Ta2ReS5Se (Cm)

The starting structure is a calculated one, made by putting other elements into a structure from the Materials Project or the Crystallography Open Database and relaxing it with the learned potential PET-OMat.

How was it computed?
The geometry is from r2SCAN+D3(BJ) (our DFT code, 500 eV cutoff) under symmetry constraints. Single-point runs followed with the hybrid HISS+SOC (our DFT code). Values from rVV10 (our DFT code) follow a separate relaxation.

Computing times, on virtual CPUs of a shared AMD EPYC server
Method | k-points | One run
r2SCAN+D3(BJ) (our DFT code) | 7×7×6 | 2.3 min on 1 CPU
r2SCAN+D3(BJ) (VASP) | 7×7×6 | not given
rVV10 (our DFT code) | 7×7×6 | 75 s on 1 CPU
rMGGAC (VASP) | 7×7×6 | not given
r2SCAN+rVV10 (VASP) | 7×7×6 | not given
HSE06+D3(BJ) (our DFT code) | 7×7×6 | 83 s on 8 CPUs
HISS+SOC (our DFT code) | 7×7×6 | 9.4 min on 16 CPUs
One run is the wall time to compute the 9-atom cell from scratch, at fixed geometry with those k-points, plus any analysis of its bands, orbitals and charges, which differs between methods.

The formation energy's elemental references include the S8 molecule. HISS+SOC tends to make a metal's bands too wide and its moments too large, so a GGA is often nearer to measurement. HISS is a doubly range-separated hybrid on PBE, with exact exchange only at middle range. The density of states is a broadened average over interpolated bands, and can be 20% or more from the value at the Fermi level itself.

What does the calculation predict?
Property | Method and value
Formation energy (eV/atom) | r2SCAN+D3(BJ) gives −1.111, rVV10 gives −0.977
Volume per atom (Å³) | r2SCAN+D3(BJ) gives 18.98, rVV10 gives 19.65
Bulk modulus (GPa) | rVV10 gives 54
Density of states at E_F (states/eV per atom) | r2SCAN+D3(BJ) gives 0.36, rVV10 gives 0.41, HISS+SOC gives 0.28
Shear modulus (GPa) | rVV10 gives 32
Highest phonon at Γ (cm⁻¹) | rVV10 gives 377

It has no band gap in r2SCAN+D3(BJ), and the states at the Fermi level are mainly Ta d, Re d and S p. It has none in HSE06+D3(BJ) or HISS+SOC either.

What is known of its stability?
At 0 K, rVV10 finds no imaginary vibration at the zone centre.

Where are the atoms?
{"space_group": "Cm (No. 8)", "abc_angstrom": [5.665, 9.773, 6.433], "angles": [90, 106.42, 90], "sites": [["S", "2a", 0.9012, 0, 0.2439], ["S", "4b", 0.2544, 0.1633, 0.7495], ["S", "4b", 0.4158, 0.1633, 0.2506], ["Se", "2a", 0.7349, 0, 0.7239], ["Ta", "4b", 0.0008, 0.1681, 0.9999], ["Re", "2a", 0.4929, 0, 0.9992]]}